Ta6CuPd3 (Amm2)

This crystal was modelled from Ta3Pd2 (I4/mmm) by replacing 25% of the Pd by Cu in an ordered pattern.

We optimised the atoms and lattice with plane-wave r2SCAN in VASP, keeping the symmetry. For comparison we relaxed it with PBEsol (Quantum ESPRESSO) and the machine-learned potential PET-MAD-S 1.6.

Computing times, on virtual CPUs of a shared AMD EPYC server
Method | k-points | One run
r2SCAN (VASP) | 7×7×7 | not given
r2SCAN (GPAW) | 7×7×7 | 17 min on 8 CPUs
PBEsol (Quantum ESPRESSO) | 7×7×7 | not given
PET-MAD-S 1.6 | n/a | under 1 s on 1 CPU
One run is the wall time to compute the 10-atom cell from scratch, at fixed geometry with those k-points, plus any analysis of its bands, orbitals and charges, which differs between methods.

The density of states is a broadened average over interpolated bands, and can be 20% or more from the value at the Fermi level itself.

The crystal is orthorhombic (Amm2). Its primitive cell in extended XYZ format, in Å:
10
Lattice="0 3.2828 -3.2828 0 -3.2847 -3.2847 -7.6373 1.6423 1.6423" pbc="T T T"
Cu -3.101 0 0
Pd -3.022 -0.001 -3.284
Pd -4.529 1.641 -1.641
Pd -4.557 -1.642 -1.642
Ta -0.059 0 0
Ta -7.62 1.641 -1.641
Ta -6.003 0 0
Ta -5.992 -0.001 -3.284
Ta -1.653 1.641 -1.641
Ta -1.65 -1.642 -1.642

At 0 K, PET-MAD-S 1.6 finds no imaginary vibration in a supercell of 80 atoms. Its r2SCAN energy of mixing from Ta3Pd2 and Ta3Cu2 in the I4/mmm structure is −13 meV/atom.

Property | r2SCAN | PBEsol | PET-MAD-S 1.6
Formation energy (eV/atom) | −0.231 | −0.237 | −0.215
Volume per atom (Å³) | 16.47 | 16.10 | 16.45
Bulk modulus (GPa) | n/a | n/a | 176
Density of states within 0.4 eV of E_F (states/eV per atom) | 0.67 | 0.70 | n/a

It has no band gap in r2SCAN.